Crystal record: Ta2NbSbO10 (Amm2)

Ta2NbSbO10 was derived from Ta2NbVO10 (Amm2; itself made from Ta2O5 by substitution) by replacing V by Sb.

Method
The geometry is from PBE (420 eV cutoff) under symmetry constraints. Single-point runs followed with the hybrid PBE0 and r2SCAN+D3(BJ). Values from the machine-learned potential PET-MAD-S 1.6 follow a separate relaxation.

Computing times, on virtual CPUs of a shared Intel Xeon (Granite Rapids) server
Method | k-points | One run
PBE | 4×5×5 | 1.9 min on 1 CPU
r2SCAN+D3(BJ) | 4×5×5 | 2 min on 1 CPU
PBE0 | 2×3×3 | 5.8 min on 1 CPU
PET-MAD-S 1.6 | n/a | under 1 s on 1 CPU
One run is the wall time to compute the 14-atom cell from scratch, at fixed geometry with those k-points, plus any analysis of its bands, orbitals and charges, which differs between methods.

In PBE, the conduction edge lies off the points of symmetry and was only roughly located, which at times puts the electron mass 10% or more off.

Structure
{"space_group": "Amm2 (No. 38)", "abc_angstrom": [7.193, 7.16, 9.522], "angles": [90, 90, 90], "sites": [["O", "2a", 0, 0, 0.0001], ["O", "4c", 0.2785, 0, 0.1969], ["O", "4d", 0, 0.22, 0.3057], ["O", "2b", 0.5, 0, 0.5015], ["O", "4c", 0.2229, 0, 0.6899], ["O", "4e", 0.5, 0.2791, 0.3073], ["Sb", "2a", 0, 0, 0.7969], ["Nb", "2a", 0, 0, 0.1991], ["Ta", "2b", 0.5, 0, 0.7021], ["Ta", "2b", 0.5, 0, 0.3006]]}

Ta has 5 O at 1.87 to 2.00 Å; Nb has 5 O at 1.87 to 2.00 Å; Sb has 5 O at 1.90 to 2.01 Å.

Properties
Band gap (eV): PBE gives 2.80, PBE0 gives 5.22, r2SCAN+D3(BJ) gives 3.35
Formation energy (eV/atom): PBE gives −2.327
Volume per atom (Å³): PBE gives 17.51, PET-MAD-S 1.6 gives 17.02
Harmonic-mean electron mass (m_e): PBE gives 1.399

In PBE the gap is indirect; the valence edge is mainly O p; the conduction edge is mainly Sb s and O p.

Stability
At 0 K, PET-MAD-S 1.6 finds almost no stiffness against one strain.